Relaxed structures: MgCdZnSe3

One point defect at a time was put into MgCdZnSe3: Mg vacancy; Se vacancy (next to 1 Cd, 1 Mg and 2 Zn). The perfect cell has 36 atoms. Its lattice was held, and the atoms relaxed.

A neutral Mg vacancy in MgCdZnSe3 (Cm), 36-atom cell, spin-polarized, relaxed in r2SCAN:
35
Lattice="4.4092 -6.2527 5.3591 4.4092 6.2527 5.3591 -5.0526 0 10.7294" pbc="T T T"
Se 1.227 0 2.402
Zn 0.653 -2.086 3.586
Zn 0.653 2.086 3.586
Cd -2.54 0 5.399
Se 1.821 -2.089 5.747
Se 1.821 2.089 5.747
Mg 1.238 0 7.123
Se 5.645 -2.08 7.714
Se -1.272 0 7.727
Se 5.645 2.08 7.714
Zn 5.054 0 8.94
Zn -1.869 -2.067 8.985
Zn -1.869 2.067 8.985
Se 2.619 -4.162 9.312
Se 2.626 0 9.304
Se 2.619 4.162 9.312
Cd 1.852 -2.065 10.787
Cd -4.991 0 10.772
Cd 1.852 2.065 10.787
Se -0.741 -2.016 11.143
Se 6.225 0 11.107
Se -0.741 2.016 11.143
Mg -1.304 -4.12 12.49
Mg 5.65 -2.087 12.486
Mg 5.65 2.087 12.486
Mg -1.304 4.12 12.49
Se 3.149 -2.086 13.116
Se 3.149 2.086 13.116
Zn 2.451 0 14.31
Se 0.03 0 14.494
Se 0.101 -4.171 14.649
Se 0.101 4.171 14.649
Cd -0.593 -2.021 16.045
Cd -0.593 2.021 16.045
Se 3.643 0 16.476

A neutral Mg vacancy in MgCdZnSe3 (Cm), 36-atom cell, spin-polarized, relaxed in PBEsol (doubtful):
35
Lattice="4.3851 -6.2203 5.3298 4.3851 6.2203 5.3298 -5.0266 0 10.6719" pbc="T T T"
Se 1.303 0 2.364
Zn 0.646 -2.043 3.541
Zn 0.646 2.043 3.541
Cd -2.528 0 5.367
Se 1.823 -2.075 5.692
Se 1.823 2.075 5.692
Mg 1.232 0 7.088
Se 5.604 -2.076 7.665
Se -1.282 0 7.689
Se 5.604 2.076 7.665
Zn 5.034 0 8.883
Zn -1.844 -2.061 8.963
Zn -1.844 2.061 8.963
Se 2.602 -4.135 9.276
Se 2.619 0 9.279
Se 2.602 4.135 9.276
Cd 1.809 -2.059 10.733
Cd -4.948 0 10.739
Cd 1.809 2.059 10.733
Se 6.21 0 11.032
Se -0.757 -1.901 11.122
Se -0.757 1.901 11.122
Mg -1.287 -4.062 12.402
Mg 5.612 -2.079 12.415
Mg 5.612 2.079 12.415
Mg -1.287 4.062 12.402
Se 3.107 -2.076 13.048
Se 3.107 2.076 13.048
Zn 2.416 0 14.244
Se 0.002 0 14.373
Se 0.105 -4.148 14.583
Se 0.105 4.148 14.583
Cd -0.579 -1.991 15.952
Cd -0.579 1.991 15.952
Se 3.629 0 16.385

A neutral Se vacancy (next to 1 Cd, 1 Mg and 2 Zn) in MgCdZnSe3 (Cm), 36-atom cell, relaxed in r2SCAN:
35
Lattice="4.4092 -6.2527 5.3591 4.4092 6.2527 5.3591 -5.0526 0 10.7294" pbc="T T T"
Cd 0.413 0.295 0.864
Zn 0.657 1.859 3.186
Cd 4.367 2.193 5.307
Cd -2.507 0.019 5.388
Se 1.72 1.995 5.519
Se 1.797 -2.117 5.746
Mg 1.207 0.017 7.081
Se 5.657 -2.089 7.683
Se 5.646 1.98 7.669
Se -1.287 0.026 7.752
Zn 5.101 -0.082 9.011
Se 2.645 -4.19 9.246
Zn 4.859 3.625 9.208
Se 2.538 4.142 9.223
Se 2.626 0.001 9.263
Cd 1.875 -2.094 10.713
Cd 1.828 2.048 10.753
Se 6.36 0.003 11.122
Se -0.786 2.197 11.146
Se -0.777 -2.032 11.159
Mg 5.622 -2.135 12.304
Mg -1.421 0.103 12.442
Mg -1.267 -4.156 12.543
Mg 5.594 2.015 12.502
Se 3.133 -2.058 13.059
Se 3.076 2.139 13.101
Zn 2.461 -4.109 14.301
Zn 2.474 0.025 14.271
Zn 2.413 4.212 14.359
Se 0.008 0.069 14.587
Se 0.07 -4.241 14.727
Se 0.046 4.442 14.893
Cd -0.573 -2.066 16.034
Se 3.662 0.035 16.449
Mg 3.15 -1.965 17.998

A neutral Se vacancy (next to 1 Cd, 1 Mg and 2 Zn) in MgCdZnSe3 (Cm), 36-atom cell, relaxed in PBEsol:
35
Lattice="4.3851 -6.2203 5.3298 4.3851 6.2203 5.3298 -5.0266 0 10.6719" pbc="T T T"
Cd 0.398 0.289 0.845
Zn 0.661 1.84 3.152
Cd -2.491 0.021 5.358
Se 1.719 1.976 5.461
Se 1.804 -2.11 5.709
Mg 1.203 0.017 7.047
Se 5.618 -2.085 7.634
Se 5.607 1.96 7.621
Se -1.293 0.026 7.712
Zn 5.082 -0.084 8.958
Se 2.647 -4.168 9.207
Se 2.624 0.001 9.23
Zn 4.83 3.603 9.159
Se 2.515 4.12 9.185
Cd 1.866 -2.082 10.657
Cd 1.818 2.036 10.698
Se -0.763 -2.003 11.096
Se 6.359 0.001 11.053
Se -0.777 2.187 11.083
Mg 5.594 -2.132 12.226
Mg -1.5 0.117 12.387
Mg 5.561 2 12.439
Mg -1.254 -4.127 12.471
Se 3.107 -2.047 12.988
Se 3.043 2.133 13.034
Zn 2.451 -4.086 14.227
Zn 2.45 0.025 14.187
Zn 2.401 4.193 14.29
Se -0.001 0.07 14.504
Se 0.072 -4.231 14.665
Se 0.048 4.434 14.849
Cd -0.567 -2.051 15.937
Cd -0.679 2.174 15.947
Se 3.649 0.036 16.345
Mg 3.14 -1.949 17.91
